Relaxed structures: Ag7Cu

In Ag7Cu, one Cu atom in 4 was replaced by Co, Zn or Au. All runs used one cell of 32 atoms, in which the atoms and the lattice relaxed.

Co substituting for Cu in Ag7Cu (Fm-3m), 1 in 4, spin-polarized, relaxed in PBEsol:
{"group": "Pm-3m", "cell": {"a": 8.01}, "sites": [["Ag", "1b", 0.5, 0.5, 0.5], ["Ag", "3d", 0, 0, 0.5], ["Ag", "12i", 0, 0.2494, 0.2494], ["Ag", "12j", 0.2499, 0.2499, 0.5], ["Co", "1a", 0, 0, 0], ["Cu", "3c", 0, 0.5, 0.5]]}

Co substituting for Cu in Ag7Cu (Fm-3m), 1 in 4, spin-polarized, relaxed in r2SCAN:
{"group": "Pm-3m", "cell": {"a": 8.109}, "sites": [["Ag", "1b", 0.5, 0.5, 0.5], ["Ag", "3d", 0, 0, 0.5], ["Ag", "12i", 0, 0.2504, 0.2504], ["Ag", "12j", 0.2501, 0.2501, 0.5], ["Co", "1a", 0, 0, 0], ["Cu", "3c", 0, 0.5, 0.5]]}

Zn substituting for Cu in Ag7Cu (Fm-3m), 1 in 4, relaxed in PBEsol:
{"group": "Pm-3m", "cell": {"a": 8.026}, "sites": [["Ag", "1b", 0.5, 0.5, 0.5], ["Ag", "3d", 0, 0, 0.5], ["Ag", "12i", 0, 0.2514, 0.2514], ["Ag", "12j", 0.2503, 0.2503, 0.5], ["Cu", "3c", 0, 0.5, 0.5], ["Zn", "1a", 0, 0, 0]]}

Zn substituting for Cu in Ag7Cu (Fm-3m), 1 in 4, relaxed in r2SCAN:
{"group": "Pm-3m", "cell": {"a": 8.115}, "sites": [["Ag", "1b", 0.5, 0.5, 0.5], ["Ag", "3d", 0, 0, 0.5], ["Ag", "12i", 0, 0.2515, 0.2515], ["Ag", "12j", 0.2503, 0.2503, 0.5], ["Cu", "3c", 0, 0.5, 0.5], ["Zn", "1a", 0, 0, 0]]}

Au substituting for Cu in Ag7Cu (Fm-3m), 1 in 4, relaxed in PBEsol:
{"group": "Pm-3m", "cell": {"a": 8.039}, "sites": [["Ag", "1b", 0.5, 0.5, 0.5], ["Ag", "3d", 0, 0, 0.5], ["Ag", "12i", 0, 0.2539, 0.2539], ["Ag", "12j", 0.2507, 0.2507, 0.5], ["Au", "1a", 0, 0, 0], ["Cu", "3c", 0, 0.5, 0.5]]}

Au substituting for Cu in Ag7Cu (Fm-3m), 1 in 4, relaxed in r2SCAN:
{"group": "Pm-3m", "cell": {"a": 8.13}, "sites": [["Ag", "1b", 0.5, 0.5, 0.5], ["Ag", "3d", 0, 0, 0.5], ["Ag", "12i", 0, 0.2542, 0.2542], ["Ag", "12j", 0.2507, 0.2507, 0.5], ["Au", "1a", 0, 0, 0], ["Cu", "3c", 0, 0.5, 0.5]]}
